Computed properties of WZrSe4 (Pmn21)

WZrSe4 was built from WSnS4 (Pmn21; itself made from WTe2 by substitution) by replacing S by Se, then replacing Sn by Zr.

How was it computed?
The geometry is from rev-vdW-DF2 (VASP, 450 eV cutoff) under symmetry constraints. Single-point runs followed with LAK (VASP).

Computing times, on virtual CPUs of a shared server
Method | k-points | One run
rev-vdW-DF2 (VASP) | 9×5×3 | 2.3 min on 8 CPUs
LAK (VASP) | 9×5×3 | 9.6 min on 2 CPUs
One run is the wall time to compute the 12-atom cell from scratch, at fixed geometry with those k-points, plus any analysis of its bands, orbitals and charges, which differs between methods.

A machine-learned potential finds that this structure, once disturbed, distorts and gains at least 38 meV per atom. The density of states is a broadened average over interpolated bands, and can be 20% or more from the value at the Fermi level itself.

Where are the atoms?
The crystal is orthorhombic, Pmn21 (No. 31), with a = 3.512 Å, b = 6.081 Å, c = 12.627 Å. Its sites are Se 2a (0, 0.243, 0.3771), 2a (0, 0.234, 0.8737), 2a (0, 0.933, 0.6379), 2a (0, 0.590, 0.1413); Zr 2a (0, 0.588, 0.5078); W 2a (0, 0.914, 0.0075).

What does the calculation predict?
Method | Formation energy (eV/atom) | Volume per atom (Å³) | Density of states within 0.4 eV of E_F (states/eV per atom)
rev-vdW-DF2 | −0.768 | 22.47 | 0.55
LAK | n/a | n/a | 0.50

It has no band gap in rev-vdW-DF2, and the states at the Fermi level are mainly W d and Se p.